Relaxed structures: La2NCl3

Biaxial strain was applied to La2NCl3 in the (001) plane. Positive strain is tensile. Indices refer to the conventional cell of the ordered crystal (Ibam). The atoms and the rest of the lattice relaxed, so that the only stress is the imposed one.

La2NCl3 (Ibam), relaxed in PBE (CP2K):
{"group": "Ibam", "cell": {"a": 6.992, "b": 13.945, "c": 6.23}, "sites": [["Cl", "4b", 0, 0.5, 0.25], ["Cl", "8j", 0.1844, 0.1984, 0.5], ["La", "8j", 0.1765, 0.0936, 0], ["N", "4a", 0, 0, 0.25]]}

La2NCl3 (Ibam), -0.5% biaxial strain in the (001) plane, relaxed in PBEsol (VASP):
{"group": "Ibam", "cell": {"a": 6.787, "b": 13.623, "c": 6.085}, "sites": [["Cl", "4b", 0, 0.5, 0.25], ["Cl", "8j", 0.195, 0.1951, 0.5], ["La", "8j", 0.179, 0.0949, 0], ["N", "4a", 0, 0, 0.25]]}

La2NCl3 (Ibam), -0.5% biaxial strain in the (001) plane, relaxed in PBE (CP2K):
{"group": "Ibam", "cell": {"a": 6.956, "b": 13.875, "c": 6.245}, "sites": [["Cl", "4b", 0, 0.5, 0.25], ["Cl", "8j", 0.1876, 0.1978, 0.5], ["La", "8j", 0.177, 0.0938, 0], ["N", "4a", 0, 0, 0.25]]}

La2NCl3 (Ibam), +0.5% biaxial strain in the (001) plane, relaxed in PBEsol (VASP):
{"group": "Ibam", "cell": {"a": 6.855, "b": 13.76, "c": 6.054}, "sites": [["Cl", "4b", 0, 0.5, 0.25], ["Cl", "8j", 0.1887, 0.1964, 0.5], ["La", "8j", 0.178, 0.0944, 0], ["N", "4a", 0, 0, 0.25]]}

La2NCl3 (Ibam), +0.5% biaxial strain in the (001) plane, relaxed in PBE (CP2K):
{"group": "Ibam", "cell": {"a": 7.026, "b": 14.014, "c": 6.215}, "sites": [["Cl", "4b", 0, 0.5, 0.25], ["Cl", "8j", 0.1815, 0.1988, 0.5], ["La", "8j", 0.1759, 0.0933, 0], ["N", "4a", 0, 0, 0.25]]}

La2NCl3 (Ibam), +1% biaxial strain in the (001) plane, relaxed in PBEsol (VASP):
{"group": "Ibam", "cell": {"a": 6.889, "b": 13.829, "c": 6.04}, "sites": [["Cl", "4b", 0, 0.5, 0.25], ["Cl", "8j", 0.1858, 0.1969, 0.5], ["La", "8j", 0.1775, 0.0942, 0], ["N", "4a", 0, 0, 0.25]]}

La2NCl3 (Ibam), +1% biaxial strain in the (001) plane, relaxed in PBE (CP2K):
{"group": "Ibam", "cell": {"a": 7.061, "b": 14.084, "c": 6.201}, "sites": [["Cl", "4b", 0, 0.5, 0.25], ["Cl", "8j", 0.1787, 0.1993, 0.5], ["La", "8j", 0.1754, 0.0931, 0], ["N", "4a", 0, 0, 0.25]]}

La2NCl3 (Ibam), +1% biaxial strain in the (001) plane, other dimensions held, relaxed in PBEsol (VASP):
{"group": "Ibam", "cell": {"a": 6.889, "b": 13.829, "c": 6.069}, "sites": [["Cl", "4b", 0, 0.5, 0.25], ["Cl", "8j", 0.1853, 0.1972, 0.5], ["La", "8j", 0.1773, 0.0941, 0], ["N", "4a", 0, 0, 0.25]]}

La2NCl3 (Ibam), +1% biaxial strain in the (001) plane, other dimensions held, relaxed in PBE (CP2K):
{"group": "Ibam", "cell": {"a": 7.061, "b": 14.084, "c": 6.23}, "sites": [["Cl", "4b", 0, 0.5, 0.25], ["Cl", "8j", 0.1782, 0.1995, 0.5], ["La", "8j", 0.1752, 0.093, 0], ["N", "4a", 0, 0, 0.25]]}
